Relaxed structures: Pt

Films of Pt with (311) faces were cut to different thicknesses. Each has the bulk's composition, and bare surfaces. The in-plane lattice was held at the bulk's, and all atoms relaxed.

Pt (Fm-3m), relaxed in BEEF-vdW (VASP):
{"group": "Fm-3m", "cell": {"a": 3.994}, "sites": [["Pt", "4a", 0, 0, 0]]}

The (311) surface of Pt (Fm-3m), 3.5 Å film, relaxed in r2SCAN (our DFT code):
3
Lattice="2.786 0 0 -1.393 4.62 0 0 0 15.3626" pbc="T T F"
Pt 0 2.4 6.606
Pt 1.393 0.42 7.681
Pt 1.393 3.06 8.756

The (311) surface of Pt (Fm-3m), 3.5 Å film, relaxed in PBEsol (GPAW):
3
Lattice="2.7709 0 0 -1.3854 4.595 0 0 0 15.3626" pbc="T T F"
Pt 0 2.41 6.605
Pt 1.385 0.418 7.681
Pt 1.385 3.02 8.758

The (311) surface of Pt (Fm-3m), 3.5 Å film, relaxed in BEEF-vdW (VASP):
3
Lattice="2.8245 0 0 -1.4122 4.6838 0 0 0 15.3626" pbc="T T F"
Pt 0 2.452 6.575
Pt 1.412 0.426 7.681
Pt 1.412 3.083 8.788

The (311) surface of Pt (Fm-3m), 4.7 Å film, relaxed in r2SCAN (our DFT code):
4
Lattice="2.786 0 0 -1.393 4.62 0 0 0 16.5439" pbc="T T F"
Pt 0 2.27 6.865
Pt 1.393 0.123 7.338
Pt 1.393 3.237 9.206
Pt 0 1.09 9.679

The (311) surface of Pt (Fm-3m), 4.7 Å film, relaxed in PBEsol (GPAW):
4
Lattice="2.7709 0 0 -1.3854 4.595 0 0 0 16.5439" pbc="T T F"
Pt 0 2.278 6.881
Pt 1.385 0.142 7.353
Pt 1.385 3.2 9.191
Pt 0 1.064 9.662

The (311) surface of Pt (Fm-3m), 4.7 Å film, relaxed in BEEF-vdW (VASP):
4
Lattice="2.8245 0 0 -1.4122 4.6838 0 0 0 16.5439" pbc="T T F"
Pt 0 2.318 6.836
Pt 1.412 0.14 7.331
Pt 1.412 3.266 9.212
Pt 0 1.089 9.707

The (311) surface of Pt (Fm-3m), 5.9 Å film, relaxed in r2SCAN (our DFT code):
5
Lattice="2.786 0 0 -1.393 4.62 0 0 0 17.7252" pbc="T T F"
Pt 0 1.689 6.913
Pt 0 4.191 6.913
Pt 1.393 2.94 8.863
Pt 0 1.689 10.812
Pt 0 4.191 10.812

The (311) surface of Pt (Fm-3m), 5.9 Å film, relaxed in PBEsol (GPAW):
5
Lattice="2.7709 0 0 -1.3854 4.595 0 0 0 17.7252" pbc="T T F"
Pt 0 1.681 6.921
Pt 0 4.168 6.921
Pt 1.385 2.924 8.863
Pt 0 1.68 10.804
Pt 0 4.168 10.805

The (311) surface of Pt (Fm-3m), 5.9 Å film, relaxed in BEEF-vdW (VASP):
5
Lattice="2.8245 0 0 -1.4122 4.6838 0 0 0 17.7252" pbc="T T F"
Pt 0 1.714 6.877
Pt 0 4.247 6.877
Pt 1.412 2.981 8.863
Pt 0 1.714 10.848
Pt 0 4.247 10.848

The (311) surface of Pt (Fm-3m), 7.1 Å film, relaxed in r2SCAN (our DFT code):
6
Lattice="2.786 0 0 -1.393 4.62 0 0 0 18.9065" pbc="T T F"
Pt 0 2.309 6.686
Pt 1.393 0.205 7.497
Pt 1.393 2.94 8.941
Pt 0 0.84 9.965
Pt 0 3.575 11.41
Pt 1.393 1.471 12.22

The (311) surface of Pt (Fm-3m), 7.1 Å film, relaxed in PBEsol (GPAW):
6
Lattice="2.7709 0 0 -1.3854 4.595 0 0 0 18.9065" pbc="T T F"
Pt 0 2.342 6.685
Pt 1.385 0.249 7.538
Pt 1.385 2.923 8.939
Pt 0 0.836 9.968
Pt 0 3.511 11.369
Pt 1.385 1.417 12.222

The (311) surface of Pt (Fm-3m), 7.1 Å film, relaxed in BEEF-vdW (VASP):
6
Lattice="2.8245 0 0 -1.4122 4.6838 0 0 0 18.9065" pbc="T T F"
Pt 0 2.393 6.608
Pt 1.412 0.261 7.509
Pt 1.412 2.976 8.914
Pt 0 0.856 9.993
Pt 0 3.572 11.398
Pt 1.412 1.439 12.299
